Relaxed structures: InVO4

In InVO4, one V atom in 4 was replaced by Mn or Cd. All runs used one cell of 24 atoms, in which the atoms and the lattice relaxed.

Mn substituting for V in InVO4 (P2/c), 1 in 4, spin-polarized, relaxed in r2SCAN (VASP):
24
Lattice="-4.498 0 -4.9672 4.9757 0 -4.9908 4.7368 -5.5916 -0.0118" pbc="T T T"
V 2.726 -3.762 -8.726
In 0.418 -1.078 -8.713
O 3.927 -4.865 -8.071
O 3.731 -2.258 -7.671
O 1.705 -3.347 -7.251
O 1.524 -0.677 -6.92
In 5.014 -4.5 -6.264
V 2.667 -1.791 -6.23
O -0.905 -0.739 -5.546
O 3.81 -0.677 -5.54
O -1.147 -3.319 -5.24
O 3.629 -3.347 -5.208
O 1.603 -2.258 -4.789
O 6.356 -2.225 -4.715
O 1.407 -4.865 -4.389
O 6.111 -4.898 -4.445
V 2.608 -3.762 -3.734
In 0.179 -1.146 -3.734
O 3.721 -4.898 -3.047
O 3.476 -2.225 -2.777
O 1.506 -3.319 -2.228
O 1.263 -0.739 -1.923
Mn 2.428 -1.902 -1.251
In 4.818 -4.5 -1.228

Mn substituting for V in InVO4 (P2/c), 1 in 4, spin-polarized, relaxed in PBEsol (VASP):
24
Lattice="-4.4959 0 -4.951 4.9658 0 -4.9677 4.7309 -5.5892 -0.0083" pbc="T T T"
V 2.723 -3.765 -8.692
In 0.411 -1.083 -8.679
O 3.92 -4.867 -8.04
O 3.717 -2.263 -7.647
O 1.698 -3.336 -7.219
O 1.513 -0.675 -6.883
In 5.005 -4.492 -6.234
V 2.659 -1.791 -6.203
O -0.909 -0.746 -5.539
O 3.806 -0.675 -5.523
O -1.157 -3.314 -5.223
O 3.62 -3.336 -5.187
O 1.601 -2.263 -4.76
O 6.352 -2.224 -4.697
O 1.398 -4.867 -4.367
O 6.095 -4.899 -4.416
V 2.595 -3.765 -3.715
In 0.176 -1.145 -3.719
O 3.719 -4.899 -3.04
O 3.462 -2.224 -2.759
O 1.509 -3.314 -2.216
O 1.261 -0.746 -1.9
In 4.809 -4.492 -1.222
Mn 2.424 -1.887 -1.244

Mn substituting for V in InVO4 (P2/c), 1 in 4, spin-polarized, relaxed in LDA (SIESTA):
24
Lattice="-4.4602 0 -4.8929 4.9542 0 -4.9347 4.7072 -5.5386 -0.0209" pbc="T T T"
V 2.747 -3.744 -8.624
In 0.432 -1.11 -8.599
O 3.921 -4.853 -7.979
O 3.724 -2.267 -7.578
O 1.704 -3.276 -7.176
O 1.522 -0.65 -6.818
In 4.989 -4.425 -6.185
V 2.662 -1.771 -6.153
O -0.909 -0.704 -5.477
O 3.803 -0.65 -5.487
O -1.123 -3.264 -5.156
O 3.62 -3.276 -5.129
O 1.601 -2.267 -4.727
O 6.327 -2.228 -4.702
O 6.082 -4.874 -4.391
O 1.403 -4.853 -4.327
V 2.578 -3.744 -3.681
In 0.185 -1.157 -3.685
O 3.703 -4.874 -3.022
O 3.458 -2.228 -2.711
O 1.494 -3.264 -2.214
O 1.28 -0.704 -1.893
In 4.796 -4.425 -1.228
Mn 2.415 -1.854 -1.239
